Relaxed structures: ZnS

In ZnS, one Zn atom in 15 (site 3 of 5) was replaced by Ru or Re. All runs used one cell of 30 atoms, in which the atoms and the lattice relaxed.

ZnS (Cm), relaxed in PBEsol (Quantum ESPRESSO):
{"group": "Cm", "cell": {"a": 6.546, "b": 3.78, "c": 15.646, "beta": 98.03}, "sites": [["S", "2a", 0.0497, 0.5, 0.6502], ["S", "2a", 0.1837, 0.5, 0.0504], ["S", "2a", 0.3169, 0.5, 0.4501], ["S", "2a", 0.4167, 0, 0.2499], ["S", "2a", 0.4499, 0.5, 0.8503], ["Zn", "2a", 0.0003, 0, 0.0001], ["Zn", "2a", 0.0998, 0.5, 0.7999], ["Zn", "2a", 0.2333, 0.5, 0.1999], ["Zn", "2a", 0.3663, 0.5, 0.5998], ["Zn", "2a", 0.4667, 0, 0.3997]]}

Ru substituting for Zn (site 3 of 5) in ZnS (Cm), 1 in 15, spin-polarized, relaxed in PBEsol (Quantum ESPRESSO):
30
Lattice="-5.6445 -3.2589 -0.0277 5.6584 -3.283 0.0139 1.9382 1.119 15.5433" pbc="T T T"
Zn -1.909 -3.296 -0.008
Zn 1.849 -3.288 0.006
S -3.818 -2.204 0.724
S -0.032 -2.195 0.798
S 3.742 -2.213 0.812
Ru -3.719 -2.147 3.028
Zn 3.816 -2.18 3.132
Zn 0.034 -2.147 3.119
S 0.096 -4.353 3.861
S -1.888 -1.09 3.911
S 1.937 -1.024 3.875
Zn 0.065 -4.334 6.192
Zn -1.83 -1.056 6.231
Zn 1.938 -1.06 6.206
S 0.056 -2.157 6.99
S 3.818 -2.156 7.003
S -3.722 -2.149 6.986
Zn 0.048 -2.156 9.311
Zn 3.815 -2.164 9.325
Zn -3.721 -2.148 9.304
S 0.052 -4.334 10.091
S -1.836 -1.06 10.096
S 1.931 -1.071 10.105
Zn 0.036 -4.34 12.409
Zn -1.846 -1.066 12.421
Zn 1.918 -1.082 12.423
S -3.744 -2.161 13.172
S 0.034 -2.168 13.209
S 3.798 -2.17 13.223
Zn 1.88 1.085 15.515

Re substituting for Zn (site 3 of 5) in ZnS (Cm), 1 in 15, spin-polarized, relaxed in PBEsol (Quantum ESPRESSO):
30
Lattice="-5.6463 -3.2599 -0.0103 5.6801 -3.3186 0.0052 1.9033 1.0989 15.4486" pbc="T T T"
Zn -5.64 -3.256 -0.01
Zn -1.906 -3.276 0.016
Zn 1.891 -3.331 0.022
S 0.006 -2.191 0.753
S 3.785 -2.217 0.759
S -3.774 -2.179 0.897
Zn 0.006 -2.133 3.05
Zn 3.836 -2.247 3.055
Re -3.839 -2.216 3.177
S 0.023 -4.318 3.838
S -1.944 -1.122 3.813
S 1.953 -1.139 3.844
Zn -1.857 -1.072 6.148
Zn 0.038 -4.36 6.171
Zn 1.924 -1.105 6.176
S -3.753 -2.167 6.924
S 0.023 -2.177 6.94
S 3.806 -2.21 6.945
Zn -3.746 -2.163 9.253
Zn 0.036 -2.179 9.264
Zn 3.811 -2.198 9.269
S 0.053 -4.367 10.036
S -1.853 -1.07 10.023
S 1.925 -1.089 10.042
Zn -1.86 -1.074 12.34
Zn 0.04 -4.372 12.364
Zn 1.914 -1.098 12.369
S -3.747 -2.163 13.12
S 0.014 -2.183 13.135
S 3.797 -2.215 13.14
